Relaxed structures: BaSrAg2P2

One point defect at a time was put into BaSrAg2P2: Sr vacancy; Ba interstitial. The perfect cell has 24 atoms. Its lattice was held, and the atoms relaxed.

A neutral Sr vacancy in BaSrAg2P2 (P-3m1), 24-atom cell, relaxed in r2SCAN:
{"group": "P-3m1", "cell": {"a": 8.911, "c": 8.619}, "sites": [["Ag", "2d", "1/3", "2/3", 0.7383], ["Ag", "6i", 0.1593, 0.3185, 0.2778], ["Ba", "1a", 0, 0, 0], ["Ba", "3e", 0, 0.5, 0], ["P", "2d", "1/3", "2/3", 0.2687], ["P", "6i", 0.1694, 0.3388, 0.7454], ["Sr", "3f", 0, 0.5, 0.5]]}

A neutral Sr vacancy in BaSrAg2P2 (P-3m1), 24-atom cell, relaxed in PBEsol:
{"group": "P-3m1", "cell": {"a": 8.786, "c": 8.516}, "sites": [["Ag", "2d", "1/3", "2/3", 0.2617], ["Ag", "6i", 0.1604, 0.3208, 0.7236], ["Ba", "1a", 0, 0, 0], ["Ba", "3e", 0, 0.5, 0], ["P", "2d", "1/3", "2/3", 0.7324], ["P", "6i", 0.1688, 0.3377, 0.2543], ["Sr", "3f", 0, 0.5, 0.5]]}

A neutral Ba interstitial in BaSrAg2P2 (P-3m1), 24-atom cell, relaxed in r2SCAN:
{"group": "P3m1", "cell": {"a": 8.911, "c": 8.619}, "sites": [["Ag", "1a", 0, 0, 0.3789], ["Ag", "1c", "2/3", "1/3", 0.722], ["Ag", "3d", 0.0118, 0.5059, 0.2621], ["Ag", "3d", 0.1627, 0.3254, 0.7392], ["Ba", "1a", 0, 0, 0.0375], ["Ba", "1b", "1/3", "2/3", 0.9915], ["Ba", "3d", 0.3934, 0.1967, 0.9944], ["P", "1a", 0, 0, 0.6798], ["P", "1c", "2/3", "1/3", 0.2718], ["P", "3d", 0.004, 0.502, 0.727], ["P", "3d", 0.1634, 0.3268, 0.2536], ["Sr", "1b", "1/3", "2/3", 0.4988], ["Sr", "3d", 0.3538, 0.1769, 0.4977]]}

A neutral Ba interstitial in BaSrAg2P2 (P-3m1), 24-atom cell, relaxed in PBEsol:
{"group": "P3m1", "cell": {"a": 8.786, "c": 8.516}, "sites": [["Ag", "1b", "1/3", "2/3", 0.276], ["Ag", "1c", "2/3", "1/3", 0.63], ["Ag", "3d", 0.1608, 0.3216, 0.736], ["Ag", "3d", 0.3415, 0.1707, 0.2595], ["Ba", "1a", 0, 0, 0.0079], ["Ba", "1c", "2/3", "1/3", 0.9728], ["Ba", "3d", 0.0611, 0.5306, 0.0014], ["P", "1b", "1/3", "2/3", 0.7246], ["P", "1c", "2/3", "1/3", 0.3281], ["P", "3d", 0.1645, 0.329, 0.2711], ["P", "3d", 0.3409, 0.1705, 0.7508], ["Sr", "1a", 0, 0, 0.4999], ["Sr", "3d", 0.0197, 0.5098, 0.5008]]}
